Computed properties of AgHg2N (P4/mmm)

This crystal was modelled from AgCu2N (P4/mmm; itself made from Cu3N by substitution) by replacing Cu by Li, then replacing Li by Hg.

Method
The geometry is from PBEsol (Quantum ESPRESSO, 50 Ry cutoff) under symmetry constraints. Single-point runs followed with PBE (GPAW). Values from the machine-learned potential SevenNet-0 follow a separate relaxation.

Computing times, on virtual CPUs of a shared server
Method | k-points | One run
PBEsol (Quantum ESPRESSO) | 9×9×8 | 96 s on 2 CPUs
PBE (GPAW) | 9×9×8 | not given
MS2 (VASP) | 9×9×8 | not given
HSE06 (VASP) | 5×5×5 | not given
SevenNet-0 | n/a | under 1 s on 1 CPU
One run is the wall time to compute the 4-atom cell from scratch, at fixed geometry with those k-points, plus any analysis of its bands, orbitals and charges, which differs between methods.

A machine-learned potential finds that this structure, once disturbed, distorts and gains at least 278 meV per atom. The density of states is a broadened average over interpolated bands, and can be 20% or more from the value at the Fermi level itself. The Fermi velocity is from interpolated bands, which at times puts it 10 to 20% too low.

Properties
Property | Method and value
Formation energy (eV/atom) | PBEsol gives 0.838, SevenNet-0 gives 0.880
Volume per atom (Å³) | PBEsol gives 24.18, SevenNet-0 gives 25.29
Density of states at E_F (states/eV per atom) | PBEsol gives 0.38, PBE gives 0.40
Highest phonon at Γ (cm⁻¹) | PBEsol gives 540, SevenNet-0 gives 490
Mean Fermi velocity (10⁵ m/s) | PBEsol gives 6.5, PBE gives 5.9

It has no band gap in PBEsol.

Stability
At 0 K, PBEsol finds it unstable, with imaginary vibration at the zone centre (down to 35i cm⁻¹). In PBEsol it is unstable against its elements.

Structure
The crystal is tetragonal (P4/mmm). Its primitive cell in extended XYZ format, in Å:
4
Lattice="4.7738 0 0 0 4.7738 0 0 0 4.2447" pbc="T T T"
N 0 0 0
Hg 0 2.387 0
Hg 2.387 0 0
Ag 0 0 2.122